Computed properties of Ga5AlP4As2 (Pm)

The starting structure is that of GaP (F-43m), with 1/3 of the P replaced by As and 1/6 of the Ga replaced by Al in one ordered arrangement.

How was it computed?
Structure relaxed by r2SCAN in our DFT code. Relaxed separately: PBEsol (our DFT code) and the machine-learned potential PET-OMAD-S.

Computing times, on virtual CPUs of a shared AMD EPYC server
Method | k-points | One run
r2SCAN (our DFT code) | 4×6×3 | 1.8 min on 1 CPU
r2SCAN (VASP) | 4×6×3 | not given
PBEsol (our DFT code) | 4×6×3 | 61 s on 1 CPU
r2SCAN+rVV10 (our DFT code) | 4×6×3 | 70 s on 1 CPU
HSE06 (our DFT code) | 2×3×2 | 87 s on 1 CPU
PET-OMAD-S | n/a | under 1 s on 1 CPU
One run is the wall time to compute the 12-atom cell from scratch, at fixed geometry with those k-points, plus any analysis of its bands, orbitals and charges, which differs between methods. Semilocal runs correct the energies, forces and stresses of HSE06 (our DFT code) for a coarse k-mesh, and a single run's time leaves them out.

The formation energy's elemental references include orthorhombic P. The hardness isn't simulated, but is estimated as 0.151 times the shear modulus, by Teter's empirical rule. In tests on known covalent crystals, that was typically within 20% of the measured hardness, and at times 50% off. It leaves out the hardening of real samples by alloying, dopants and other defects.

Where are the atoms?
The crystal is monoclinic (Pm). Its primitive cell in POSCAR format:
Ga5AlP4As2
1.0
6.7662 0 0.0009
0 3.9092 0
0.0013 0 9.5687
Al P Ga As
1 4 5 2
Direct
0.4944 0.5 0.0024
0 0 0.2502
0.5004 0.5 0.2502
0.8351 0.5 0.5802
0.1648 0.5 0.9197
0.0049 0 0.0035
0.3324 0 0.3291
0.6737 0 0.6615
0.8349 0.5 0.3319
0.1598 0.5 0.6716
0.3319 0 0.5835
0.6677 0 0.9161

Al has 2 As at 2.42 and 2 P at 2.37 Å.

What does the calculation predict?
Method | Formation energy (eV/atom) | Bulk modulus (GPa) | Vickers hardness estimate (GPa) | Shear modulus (GPa)
r2SCAN | −0.527 | n/a | n/a | n/a
PBEsol | −0.393 | 80 | 7.3 | 48
PET-OMAD-S | −0.389 | 73 | 6.2 | 41

What is known of its stability?
At 0 K, PBEsol finds no imaginary vibration at the zone centre.